Relaxed structures: ZrSiO4

In ZrSiO4, one Si atom in 8 was replaced by V or Cr. All runs used one cell of 48 atoms, in which the atoms and the lattice relaxed.

V substituting for Si in ZrSiO4 (I41/amd), 1 in 8, spin-polarized, relaxed in r2SCAN:
{"group": "I-42m", "cell": {"a": 9.397, "c": 12.054}, "sites": [["O", "8i", 0.0916, 0.0916, 0.911], ["O", "8i", 0.0969, 0.0969, 0.4009], ["O", "8i", 0.1572, 0.1572, 0.7131], ["O", "8i", 0.1589, 0.1589, 0.2105], ["O", "16j", 0.0901, 0.4065, 0.8391], ["O", "16j", 0.1561, 0.34, 0.5338], ["Si", "2a", 0, 0, 0], ["Si", "4d", 0, 0.5, 0.25], ["Si", "8i", 0.2489, 0.2489, 0.6227], ["V", "2b", 0, 0, 0.5], ["Zr", "4c", 0, 0.5, 0], ["Zr", "4e", 0, 0, 0.2473], ["Zr", "8i", 0.2477, 0.2477, 0.8716]]}

V substituting for Si in ZrSiO4 (I41/amd), 1 in 8, spin-polarized, relaxed in PBEsol:
{"group": "I-42m", "cell": {"a": 9.383, "c": 12.022}, "sites": [["O", "8i", 0.0918, 0.0918, 0.9099], ["O", "8i", 0.0962, 0.0962, 0.4003], ["O", "8i", 0.1571, 0.1571, 0.7143], ["O", "8i", 0.1588, 0.1588, 0.2117], ["O", "16j", 0.0901, 0.4063, 0.8402], ["O", "16j", 0.1559, 0.34, 0.5328], ["Si", "2a", 0, 0, 0], ["Si", "4d", 0, 0.5, 0.25], ["Si", "8i", 0.2488, 0.2488, 0.6228], ["V", "2b", 0, 0, 0.5], ["Zr", "4c", 0, 0.5, 0], ["Zr", "4e", 0, 0, 0.2471], ["Zr", "8i", 0.2483, 0.2483, 0.8717]]}

V substituting for Si in ZrSiO4 (I41/amd), 1 in 8, spin-polarized, relaxed in r2SCAN+rVV10:
{"group": "I-42m", "cell": {"a": 9.373, "c": 12.045}, "sites": [["O", "8i", 0.0918, 0.0918, 0.911], ["O", "8i", 0.097, 0.097, 0.4009], ["O", "8i", 0.1571, 0.1571, 0.7131], ["O", "8i", 0.1587, 0.1587, 0.2105], ["O", "16j", 0.0902, 0.4063, 0.8391], ["O", "16j", 0.1559, 0.3401, 0.5338], ["Si", "2a", 0, 0, 0], ["Si", "4d", 0, 0.5, 0.25], ["Si", "8i", 0.2488, 0.2488, 0.6227], ["V", "2b", 0, 0, 0.5], ["Zr", "4c", 0, 0.5, 0], ["Zr", "4e", 0, 0, 0.2473], ["Zr", "8i", 0.2477, 0.2477, 0.8716]]}

V substituting for Si in ZrSiO4 (I41/amd), 1 in 8, spin-polarized, relaxed in HSE06:
{"group": "I-42m", "cell": {"a": 9.379, "c": 12.018}, "sites": [["O", "8i", 0.0916, 0.0916, 0.9106], ["O", "8i", 0.0957, 0.0957, 0.3995], ["O", "8i", 0.1577, 0.1577, 0.714], ["O", "8i", 0.1591, 0.1591, 0.2106], ["O", "16j", 0.0897, 0.4066, 0.8396], ["O", "16j", 0.1559, 0.3393, 0.5332], ["Si", "2a", 0, 0, 0], ["Si", "4d", 0, 0.5, 0.25], ["Si", "8i", 0.2487, 0.2487, 0.6226], ["V", "2b", 0, 0, 0.5], ["Zr", "4c", 0, 0.5, 0], ["Zr", "4e", 0, 0, 0.2466], ["Zr", "8i", 0.2486, 0.2486, 0.8713]]}

Cr substituting for Si in ZrSiO4 (I41/amd), 1 in 8, spin-polarized, relaxed in r2SCAN:
{"group": "I-42m", "cell": {"a": 9.391, "c": 12.042}, "sites": [["Cr", "2b", 0, 0, 0.5], ["O", "8i", 0.0918, 0.0918, 0.911], ["O", "8i", 0.0954, 0.0954, 0.4009], ["O", "8i", 0.1576, 0.1576, 0.7139], ["O", "8i", 0.1588, 0.1588, 0.2111], ["O", "16j", 0.0902, 0.4066, 0.8392], ["O", "16j", 0.1561, 0.3398, 0.534], ["Si", "2a", 0, 0, 0], ["Si", "4d", 0, 0.5, 0.25], ["Si", "8i", 0.2488, 0.2488, 0.6232], ["Zr", "4c", 0, 0.5, 0], ["Zr", "4e", 0, 0, 0.2474], ["Zr", "8i", 0.2483, 0.2483, 0.8722]]}

Cr substituting for Si in ZrSiO4 (I41/amd), 1 in 8, spin-polarized, relaxed in PBEsol:
{"group": "I-42m", "cell": {"a": 9.38, "c": 12.009}, "sites": [["Cr", "2b", 0, 0, 0.5], ["O", "8i", 0.0919, 0.0919, 0.91], ["O", "8i", 0.0952, 0.0952, 0.4008], ["O", "8i", 0.1574, 0.1574, 0.7149], ["O", "8i", 0.1587, 0.1587, 0.2124], ["O", "16j", 0.0904, 0.4066, 0.8403], ["O", "16j", 0.1561, 0.3402, 0.5331], ["Si", "2a", 0, 0, 0], ["Si", "4d", 0, 0.5, 0.25], ["Si", "8i", 0.2489, 0.2489, 0.6233], ["Zr", "4c", 0, 0.5, 0], ["Zr", "4e", 0, 0, 0.2476], ["Zr", "8i", 0.2484, 0.2484, 0.8725]]}

Cr substituting for Si in ZrSiO4 (I41/amd), 1 in 8, spin-polarized, relaxed in r2SCAN+rVV10:
{"group": "I-42m", "cell": {"a": 9.367, "c": 12.033}, "sites": [["Cr", "2b", 0, 0, 0.5], ["O", "8i", 0.092, 0.092, 0.9111], ["O", "8i", 0.0955, 0.0955, 0.401], ["O", "8i", 0.1574, 0.1574, 0.7139], ["O", "8i", 0.1586, 0.1586, 0.211], ["O", "16j", 0.0903, 0.4064, 0.8392], ["O", "16j", 0.1559, 0.34, 0.534], ["Si", "2a", 0, 0, 0], ["Si", "4d", 0, 0.5, 0.25], ["Si", "8i", 0.2488, 0.2488, 0.6232], ["Zr", "4c", 0, 0.5, 0], ["Zr", "4e", 0, 0, 0.2474], ["Zr", "8i", 0.2483, 0.2483, 0.8722]]}

Cr substituting for Si in ZrSiO4 (I41/amd), 1 in 8, spin-polarized, relaxed in HSE06:
{"group": "I-42m", "cell": {"a": 9.38, "c": 11.998}, "sites": [["Cr", "2b", 0, 0, 0.5], ["O", "8i", 0.0916, 0.0916, 0.9105], ["O", "8i", 0.0951, 0.0951, 0.4009], ["O", "8i", 0.1578, 0.1578, 0.7144], ["O", "8i", 0.159, 0.159, 0.2116], ["O", "16j", 0.0901, 0.4069, 0.8397], ["O", "16j", 0.1564, 0.3398, 0.5336], ["Si", "2a", 0, 0, 0], ["Si", "4d", 0, 0.5, 0.25], ["Si", "8i", 0.2489, 0.2489, 0.6232], ["Zr", "4c", 0, 0.5, 0], ["Zr", "4e", 0, 0, 0.2474], ["Zr", "8i", 0.2484, 0.2484, 0.8723]]}
